Relaxed structures: Ta2WMoS8

One point defect at a time was put into Ta2WMoS8: S vacancy (next to 2 Mo and 1 Ta); Ta vacancy (site 2 of 2); Ta interstitial. The perfect cell has 24 atoms. Its lattice was held, and the atoms relaxed.

A neutral S vacancy (next to 2 Mo and 1 Ta) in Ta2WMoS8 (Pmm2), 24-atom cell, relaxed in PBE+D3(BJ) (VASP):
23
Lattice="-6.4653 0 0 3.2327 5.6078 0 0 0 -11.9643" pbc="T T T"
W -1.616 4.674 -11.961
S -4.849 0.899 -10.389
S -1.616 0.897 -10.392
S -3.234 3.753 -10.413
S 0.001 3.753 -10.413
S -3.205 1.938 -7.545
S -0.028 1.938 -7.545
S -1.616 4.626 -7.522
S 1.616 4.662 -7.49
Ta -4.849 0.945 -6.005
Ta -1.616 0.926 -6.006
Mo -3.235 3.76 -5.969
Mo 0.002 3.76 -5.969
S -3.242 1.902 -4.433
S 0.009 1.902 -4.433
S -1.616 4.655 -4.434
S -4.849 0.897 -1.576
S -1.616 0.898 -1.574
S -3.231 3.751 -1.548
S -0.002 3.751 -1.548
Ta -3.234 1.84 0
Ta 0.001 1.84 0
W 1.616 4.672 -0.001

A neutral Ta vacancy (site 2 of 2) in Ta2WMoS8 (Pmm2), 24-atom cell, relaxed in PBE+D3(BJ) (VASP):
{"group": "Amm2", "cell": {"a": 11.964, "b": 6.465, "c": 11.216}, "sites": [["Mo", "4e", 0.5, 0.24, 0.079], ["S", "4c", 0.1315, 0, 0.3317], ["S", "4c", 0.1316, 0, 0.8314], ["S", "4c", 0.3727, 0, 0.1621], ["S", "4c", 0.3728, 0, 0.6615], ["S", "8f", 0.1295, 0.2499, 0.586], ["S", "8f", 0.3682, 0.2433, 0.9208], ["Ta", "2b", 0.5, 0, 0.8386], ["Ta", "4d", 0, 0.2496, 0.9157], ["W", "2a", 0, 0, 0.168], ["W", "2a", 0, 0, 0.6682]]}

A neutral Ta interstitial in Ta2WMoS8 (Pmm2), 24-atom cell, relaxed in PBE+D3(BJ) (VASP):
25
Lattice="-6.4653 0 0 3.2327 5.6078 0 0 0 -11.9643" pbc="T T T"
Ta -3.228 1.881 -11.957
Ta -0.005 1.881 -11.957
W -1.616 4.676 -11.944
W 1.616 4.699 -11.949
S -4.849 0.909 -10.372
S -1.616 0.922 -10.37
S -3.233 3.772 -10.389
S 0 3.772 -10.389
S -3.25 1.903 -7.576
S 0.017 1.903 -7.576
S 1.616 4.609 -7.554
S -1.616 4.645 -7.518
Ta -1.616 0.914 -6.073
Ta -4.849 0.916 -5.968
Mo -3.222 3.744 -5.953
Mo -0.01 3.744 -5.953
S -3.133 1.848 -4.428
S -0.1 1.848 -4.428
S -1.616 4.659 -4.397
S 1.616 4.73 -4.418
Ta -4.849 2.736 -3.061
S -4.849 0.857 -1.56
S -1.616 0.922 -1.572
S -3.22 3.805 -1.552
S -0.013 3.805 -1.552
